Relaxed structures: AuSbO2

In AuSbO2, every Sb atom was replaced by P or As. Each began in the structure of AuSbO2, and the atoms and the lattice relaxed within its symmetry.

AuSbO2 (R-3m), unstable to distortion according to a learned potential, relaxed in PBEsol (Quantum ESPRESSO):
{"group": "R-3m", "cell": {"a": 3.612, "c": 18.248}, "sites": [["Au", "3a", 0, 0, 0], ["O", "6c", 0, 0, 0.1102], ["Sb", "3b", 0, 0, 0.5]]}

AuAsO2 (R-3m), held on the lattice of AuSbO2, relaxed in PBEsol (Quantum ESPRESSO):
{"group": "R-3m", "cell": {"a": 3.612, "c": 18.247}, "sites": [["As", "3b", 0, 0, 0.5], ["Au", "3a", 0, 0, 0], ["O", "6c", 0, 0, 0.113]]}
